Computed properties of In2B4SbAs5 (Cm)

This crystal was modelled from Al2B4PAs5 (Cm; itself made from BAs by substitution) by replacing P by Sb, then replacing Al by In.

How was it computed?
VASP relaxed the cell in PBEsol, with PBE PAW potentials (B, As, In_d, Sb), a 520 eV cutoff, Gaussian smearing of 0.1 eV. That geometry also served for the hybrid HSE06 (VASP). A copy was also relaxed with the machine-learned potential PET-OMAD-S.

Computing times, on virtual CPUs of a shared Intel Xeon server
Method | k-points | One run
PBEsol (VASP) | 9×9×4 | 3.9 min on 4 CPUs
r2SCAN (VASP) | 9×9×4 | 3.6 min on 12 CPUs
HSE06 (VASP) | 10×10×4 | 3.6 h on 16 CPUs
PET-OMAD-S | n/a | under 1 s on 1 CPU
One run is the wall time to compute the 12-atom cell from scratch, at fixed geometry with those k-points, plus any analysis of its bands, orbitals and charges, which differs between methods. HSE06 (VASP) takes its exact exchange from every second k-point along each axis.

An atom moved by 1.0 Å as the cell relaxed, so its bonds may not be those that it was built with. The cell's proportions changed by 34% as it relaxed. A machine-learned potential finds that this structure, once disturbed, distorts and gains at least 30 meV per atom. HSE06 tends to make a metal's bands too wide and its moments too large, so a GGA is often nearer to measurement. The density of states is a broadened average over interpolated bands, and can be 20% or more from the value at the Fermi level itself.

What does the calculation predict?
Property | Method and value
Formation energy (eV/atom) | PBEsol gives 0.194, PET-OMAD-S gives 0.201
Volume per atom (Å³) | PBEsol gives 18.55, PET-OMAD-S gives 18.70
Density of states within 0.4 eV of E_F (states/eV per atom) | PBEsol gives 0.29, HSE06 gives 0.22

It has no band gap in PBEsol. It has none in HSE06 either.

What is known of its stability?
At 0 K, PET-OMAD-S finds it unstable, with imaginary vibration at the zone centre (down to 96i cm⁻¹). In PBEsol it is unstable against its elements.

Where are the atoms?
The crystal is monoclinic (Cm). Its primitive cell in extended XYZ format, in Å:
12
Lattice="0 -3.2894 0 -6.299 1.6447 0.4237 2.8078 0 -10.9327" pbc="T T T"
B -4.851 -1.645 -4.109
B -1.998 0 -4.621
B -0.131 -1.645 -6.976
B -3.436 -1.645 -7.156
In -4.124 0 -0.826
In -1.457 -1.645 -0.015
Sb -0.314 0 -3.102
As -3.768 0 -3.625
As -1.843 -1.645 -5.8
As 1.027 0 -6.57
As -3.093 0 -8.39
As -0.811 -1.645 -8.92